Orthorhombic TaMo3Au2 from first principles

This crystal was derived from Ta2Au (Fmmm) by replacing 75% of the Ta by Mo in an ordered pattern.

Our DFT code relaxed the cell in r2SCAN, with our DFT code's soft PAW datasets, plane waves to 500 eV, Gaussian smearing of 0.1 eV. A copy was also relaxed with the hybrid HSE06 (our DFT code), PBEsol (our DFT code) and the machine-learned potential PET-OMat-S.

Computing times, on virtual CPUs of a shared AMD EPYC server
Method | k-points | One run
r2SCAN (our DFT code) | 10×9×9 | 2 min on 1 CPU
PBEsol (our DFT code) | 10×9×9 | 69 s on 1 CPU
rSCAN (VASP) | 10×9×9 | not given
MN15-L (VASP) | 10×9×9 | not given
HSE06 (our DFT code) | 8×7×7 | 48 s on 6 CPUs
PET-OMat-S | n/a | under 1 s on 1 CPU
One run is the wall time to compute the 6-atom cell from scratch, at fixed geometry with those k-points, plus any analysis of its bands, orbitals and charges, which differs between methods.

HSE06 tends to make a metal's bands too wide and its moments too large, so a GGA is often nearer to measurement. The density of states is a broadened average over interpolated bands, and can be 20% or more from the value at the Fermi level itself.

The crystal is orthorhombic (Amm2). Its primitive cell in fractional coordinates:
a, b, c = 3.338, 4.331, 7.167 Å; α, β, γ = 107.59°, 90°, 90°
Mo 0.5 0.172 0.3441
Mo 0 0.6661 0.3322
Mo 0 0.3297 0.6594
Ta 0.5 0.8321 0.6643
Au 0 0.0004 0.0007
Au 0.5 0.4996 0.9993

At 0 K, r2SCAN finds no imaginary vibration at the zone centre. In r2SCAN it is unstable against its elements.

Property | Method and value
Formation energy (eV/atom) | r2SCAN gives 0.085, HSE06 gives 0.113, PBEsol gives 0.066, PET-OMat-S gives 0.073
Volume per atom (Å³) | r2SCAN gives 16.46, HSE06 gives 16.32, PBEsol gives 16.13, PET-OMat-S gives 16.69
Bulk modulus (GPa) | PBEsol gives 234, PET-OMat-S gives 200
Density of states within 0.4 eV of E_F (states/eV per atom) | r2SCAN gives 0.65, HSE06 gives 0.51, PBEsol gives 0.70
Shear modulus (GPa) | PBEsol gives 49, PET-OMat-S gives 30
Debye temperature from elasticity (K) | PBEsol gives 244, PET-OMat-S gives 193

It has no band gap in r2SCAN, and the states at the Fermi level are mainly Mo d. It has none in HSE06 either.